Relaxed structures: Al2SeS

One point defect at a time was put into Al2SeS: Se-on-S antisite; Al vacancy (next to 1 Al and 3 S). The perfect cell has 32 atoms. Its lattice was held, and the atoms relaxed.

A neutral Se-on-S antisite in Al2SeS (Pmn21), 32-atom cell, relaxed in PBE (GPAW):
32
Lattice="-7.4963 0 -5.7994 7.4963 0 -5.7994 0 -9.3509 -5.7994" pbc="T T T"
Se 0 -8.637 -16.397
Al -1.94 -8.258 -14.975
Al 1.94 -8.258 -14.975
Se 0 -5.642 -12.563
Al 0 -1.162 -12.187
Al 0 -3.569 -11.241
S -3.725 -8.726 -10.509
S 0 -8.734 -10.492
S 3.725 -8.726 -10.509
Se -1.868 -3.761 -9.667
Se 1.868 -3.761 -9.667
Al -1.869 -8.267 -9.207
Al 1.869 -8.267 -9.207
Al -5.597 -5.828 -8.305
Al -1.876 -5.826 -8.32
Al 1.876 -5.826 -8.32
Al 5.597 -5.828 -8.305
S -5.602 -0.642 -7.629
S -1.878 -0.625 -7.596
S 1.878 -0.625 -7.596
S 5.602 -0.642 -7.629
Se 0 -5.552 -6.776
Se -3.734 -5.578 -6.741
Se 3.734 -5.578 -6.741
Al -3.747 -1.088 -6.305
Al 0 -1.076 -6.306
Al 3.747 -1.088 -6.305
Al -3.741 -3.513 -5.405
Al 0 -3.507 -5.409
Al 3.741 -3.513 -5.405
Se -1.87 -3.757 -3.844
Se 1.87 -3.757 -3.844

A neutral Al vacancy (next to 1 Al and 3 S) in Al2SeS (Pmn21), 32-atom cell, relaxed in PBE (GPAW):
31
Lattice="-7.4963 0 -5.7994 7.4963 0 -5.7994 0 -9.3509 -5.7994" pbc="T T T"
S 0 -8.687 -16.347
Al -1.796 -8.289 -15.096
Al 1.796 -8.289 -15.096
Se 0 -5.685 -12.759
Al 0 -4.246 -10.929
S -3.751 -8.664 -10.5
S 3.751 -8.664 -10.5
S 0 -8.658 -10.427
Se -1.913 -3.781 -9.666
Se 1.913 -3.781 -9.666
Al -1.916 -8.445 -9.09
Al 1.916 -8.445 -9.09
Al -5.505 -5.822 -8.442
Al 5.505 -5.822 -8.442
Al -1.877 -5.938 -8.259
Al 1.877 -5.938 -8.259
S -1.85 -0.533 -7.581
S 1.85 -0.533 -7.581
S -5.682 -0.663 -7.508
S 5.682 -0.663 -7.508
Se -3.76 -5.531 -6.758
Se 3.76 -5.531 -6.758
Se 0 -5.516 -6.748
Al -3.793 -0.933 -6.39
Al 3.793 -0.933 -6.39
Al 0 -0.946 -6.274
Al -3.711 -3.396 -5.501
Al 3.711 -3.396 -5.501
Al 0 -3.416 -5.43
Se -1.892 -3.695 -3.883
Se 1.892 -3.695 -3.883
